Relaxed structures: CaRuO3

In CaRuO3, one Ru atom in 6 was replaced by In or Pt. All runs used one cell of 30 atoms, in which the atoms and the lattice relaxed.

CaRuO3 (Cmcm), relaxed in r2SCAN (our DFT code):
{"group": "Cmcm", "cell": {"a": 3.146, "b": 9.683, "c": 7.263}, "sites": [["Ca", "4c", 0, 0.2499, 0.25], ["O", "4c", 0, 0.0706, 0.75], ["O", "8f", 0, 0.3746, 0.5534], ["Ru", "4a", 0, 0, 0]]}

CaRuO3 (Cmcm), relaxed in vdW-DF2 (VASP):
{"group": "Cmcm", "cell": {"a": 3.225, "b": 10.001, "c": 7.435}, "sites": [["Ca", "4c", 0, 0.2513, 0.25], ["O", "4c", 0, 0.074, 0.75], ["O", "8f", 0, 0.3741, 0.5547], ["Ru", "4a", 0, 0, 0]]}

CaRuO3 (Cmcm), relaxed in r2SCAN+SOC (our DFT code):
{"group": "Cmcm", "cell": {"a": 3.144, "b": 9.689, "c": 7.264}, "sites": [["Ca", "4c", 0, 0.2499, 0.25], ["O", "4c", 0, 0.0708, 0.75], ["O", "8f", 0, 0.3746, 0.5535], ["Ru", "4a", 0, 0, 0]]}

CaRuO3 (Cmcm), relaxed in HSE06 (our DFT code):
{"group": "Cmcm", "cell": {"a": 3.132, "b": 9.706, "c": 7.223}, "sites": [["Ca", "4c", 0, 0.2498, 0.25], ["O", "4c", 0, 0.0688, 0.75], ["O", "8f", 0, 0.3758, 0.5527], ["Ru", "4a", 0, 0, 0]]}

In substituting for Ru in CaRuO3 (Cmcm), 1 in 6, relaxed in r2SCAN (our DFT code):
{"group": "C2/m", "cell": {"a": 9.833, "b": 9.43, "c": 7.325, "beta": 90.24}, "sites": [["Ca", "4i", 0.2444, 0.5, 0.7473], ["Ca", "8j", 0.249, 0.3323, 0.2494], ["In", "2a", 0, 0, 0], ["O", "4i", 0.0818, 0, 0.7346], ["O", "4i", 0.1239, 0.5, 0.0534], ["O", "4i", 0.1245, 0.5, 0.4503], ["O", "8j", 0.0663, 0.3336, 0.7508], ["O", "8j", 0.1226, 0.1646, 0.4429], ["O", "8j", 0.1339, 0.1752, 0.0558], ["Ru", "2c", 0, 0, 0.5], ["Ru", "4g", 0, 0.3343, 0], ["Ru", "4h", 0, 0.3325, 0.5]]}

In substituting for Ru in CaRuO3 (Cmcm), 1 in 6, relaxed in PBEsol (our DFT code):
{"group": "C2/m", "cell": {"a": 9.746, "b": 9.423, "c": 7.302, "beta": 90.16}, "sites": [["Ca", "4i", 0.2445, 0.5, 0.7465], ["Ca", "8j", 0.2492, 0.332, 0.2504], ["In", "2a", 0, 0, 0], ["O", "4i", 0.0837, 0, 0.735], ["O", "4i", 0.1224, 0.5, 0.053], ["O", "4i", 0.1238, 0.5, 0.4499], ["O", "8j", 0.068, 0.3334, 0.7506], ["O", "8j", 0.1218, 0.165, 0.4426], ["O", "8j", 0.1342, 0.1766, 0.0563], ["Ru", "2c", 0, 0, 0.5], ["Ru", "4g", 0, 0.334, 0], ["Ru", "4h", 0, 0.3327, 0.5]]}

In substituting for Ru in CaRuO3 (Cmcm), 1 in 6, relaxed in vdW-DF2 (VASP):
{"group": "C2/m", "cell": {"a": 10.135, "b": 9.68, "c": 7.504, "beta": 90.24}, "sites": [["Ca", "4i", 0.2436, 0.5, 0.7467], ["Ca", "8j", 0.2492, 0.168, 0.7506], ["In", "2a", 0, 0, 0], ["O", "4i", 0.0842, 0, 0.7346], ["O", "4i", 0.1236, 0.5, 0.0548], ["O", "4i", 0.1246, 0.5, 0.4483], ["O", "8j", 0.0706, 0.3333, 0.7504], ["O", "8j", 0.1233, 0.165, 0.4415], ["O", "8j", 0.1341, 0.1759, 0.0569], ["Ru", "2c", 0, 0, 0.5], ["Ru", "4g", 0, 0.334, 0], ["Ru", "4h", 0, 0.3327, 0.5]]}

In substituting for Ru in CaRuO3 (Cmcm), 1 in 6, relaxed in r2SCAN+SOC (our DFT code):
{"group": "C2/m", "cell": {"a": 9.84, "b": 9.427, "c": 7.326, "beta": 90.25}, "sites": [["Ca", "4i", 0.2447, 0.5, 0.7473], ["Ca", "8j", 0.2493, 0.3321, 0.2492], ["In", "2a", 0, 0, 0], ["O", "4i", 0.0819, 0, 0.7347], ["O", "4i", 0.1234, 0.5, 0.054], ["O", "4i", 0.1242, 0.5, 0.4496], ["O", "8j", 0.0674, 0.3336, 0.7507], ["O", "8j", 0.1225, 0.1648, 0.4428], ["O", "8j", 0.1337, 0.1752, 0.0561], ["Ru", "2c", 0, 0, 0.5], ["Ru", "4g", 0, 0.3345, 0], ["Ru", "4h", 0, 0.3327, 0.5]]}

In substituting for Ru in CaRuO3 (Cmcm), 1 in 6, relaxed in HSE06 (our DFT code):
{"group": "C2/m", "cell": {"a": 9.853, "b": 9.382, "c": 7.304, "beta": 90.33}, "sites": [["Ca", "4i", 0.2425, 0.5, 0.7461], ["Ca", "8j", 0.2489, 0.3319, 0.2495], ["In", "2a", 0, 0, 0], ["O", "4i", 0.0812, 0, 0.7325], ["O", "4i", 0.1198, 0.5, 0.0559], ["O", "4i", 0.1238, 0.5, 0.4507], ["O", "8j", 0.0661, 0.3325, 0.7509], ["O", "8j", 0.1206, 0.1631, 0.4423], ["O", "8j", 0.1328, 0.1754, 0.055], ["Ru", "2c", 0, 0, 0.5], ["Ru", "4g", 0, 0.3354, 0], ["Ru", "4h", 0, 0.3316, 0.5]]}

Pt substituting for Ru in CaRuO3 (Cmcm), 1 in 6, relaxed in r2SCAN (our DFT code):
{"group": "C2/m", "cell": {"a": 9.73, "b": 9.43, "c": 7.273, "beta": 90.07}, "sites": [["Ca", "4i", 0.2483, 0.5, 0.7486], ["Ca", "8j", 0.2486, 0.3329, 0.2515], ["O", "4i", 0.0785, 0, 0.7454], ["O", "4i", 0.1244, 0.5, 0.0529], ["O", "4i", 0.1263, 0.5, 0.4492], ["O", "8j", 0.0676, 0.3327, 0.7507], ["O", "8j", 0.1247, 0.1652, 0.4457], ["O", "8j", 0.1299, 0.166, 0.0491], ["Pt", "2a", 0, 0, 0], ["Ru", "2c", 0, 0, 0.5], ["Ru", "4g", 0, 0.3345, 0], ["Ru", "4h", 0, 0.3328, 0.5]]}

Pt substituting for Ru in CaRuO3 (Cmcm), 1 in 6, relaxed in PBEsol (our DFT code):
{"group": "C2/m", "cell": {"a": 9.638, "b": 9.423, "c": 7.247, "beta": 90.07}, "sites": [["Ca", "4i", 0.2484, 0.5, 0.7483], ["Ca", "8j", 0.2483, 0.3327, 0.2517], ["O", "4i", 0.0799, 0, 0.7455], ["O", "4i", 0.1234, 0.5, 0.0531], ["O", "4i", 0.1256, 0.5, 0.449], ["O", "8j", 0.0693, 0.3327, 0.7508], ["O", "8j", 0.124, 0.1654, 0.4455], ["O", "8j", 0.1296, 0.1665, 0.0493], ["Pt", "2a", 0, 0, 0], ["Ru", "2c", 0, 0, 0.5], ["Ru", "4g", 0, 0.3343, 0], ["Ru", "4h", 0, 0.3329, 0.5]]}

Pt substituting for Ru in CaRuO3 (Cmcm), 1 in 6, relaxed in vdW-DF2 (VASP):
{"group": "C2/m", "cell": {"a": 10.04, "b": 9.685, "c": 7.451, "beta": 90.03}, "sites": [["Ca", "4i", 0.2473, 0.5, 0.7491], ["Ca", "8j", 0.2495, 0.1673, 0.7487], ["O", "4i", 0.0815, 0, 0.7438], ["O", "4i", 0.1241, 0.5, 0.0546], ["O", "4i", 0.126, 0.5, 0.4474], ["O", "8j", 0.0718, 0.3328, 0.7506], ["O", "8j", 0.1252, 0.1655, 0.444], ["O", "8j", 0.1309, 0.1671, 0.05], ["Pt", "2a", 0, 0, 0], ["Ru", "2c", 0, 0, 0.5], ["Ru", "4g", 0, 0.3347, 0], ["Ru", "4h", 0, 0.333, 0.5]]}

Pt substituting for Ru in CaRuO3 (Cmcm), 1 in 6, relaxed in r2SCAN+SOC (our DFT code):
{"group": "C2/m", "cell": {"a": 9.733, "b": 9.428, "c": 7.276, "beta": 90.06}, "sites": [["Ca", "4i", 0.2481, 0.5, 0.7483], ["Ca", "8j", 0.2487, 0.3328, 0.2515], ["O", "4i", 0.0785, 0, 0.7457], ["O", "4i", 0.1237, 0.5, 0.0532], ["O", "4i", 0.1259, 0.5, 0.4486], ["O", "8j", 0.0685, 0.3325, 0.7507], ["O", "8j", 0.1247, 0.1653, 0.4456], ["O", "8j", 0.1298, 0.166, 0.0495], ["Pt", "2a", 0, 0, 0], ["Ru", "2c", 0, 0, 0.5], ["Ru", "4g", 0, 0.3345, 0], ["Ru", "4h", 0, 0.3328, 0.5]]}

Pt substituting for Ru in CaRuO3 (Cmcm), 1 in 6, relaxed in HSE06 (our DFT code):
{"group": "C2/m", "cell": {"a": 9.78, "b": 9.388, "c": 7.227, "beta": 90.13}, "sites": [["Ca", "4i", 0.2485, 0.5, 0.7514], ["Ca", "8j", 0.2487, 0.332, 0.2492], ["O", "4i", 0.0756, 0, 0.7438], ["O", "4i", 0.1181, 0.5, 0.4463], ["O", "4i", 0.1227, 0.5, 0.054], ["O", "8j", 0.0692, 0.3305, 0.7513], ["O", "8j", 0.1254, 0.1667, 0.447], ["O", "8j", 0.1285, 0.1645, 0.0479], ["Pt", "2a", 0, 0, 0], ["Ru", "2c", 0, 0, 0.5], ["Ru", "4g", 0, 0.333, 0], ["Ru", "4h", 0, 0.3351, 0.5]]}
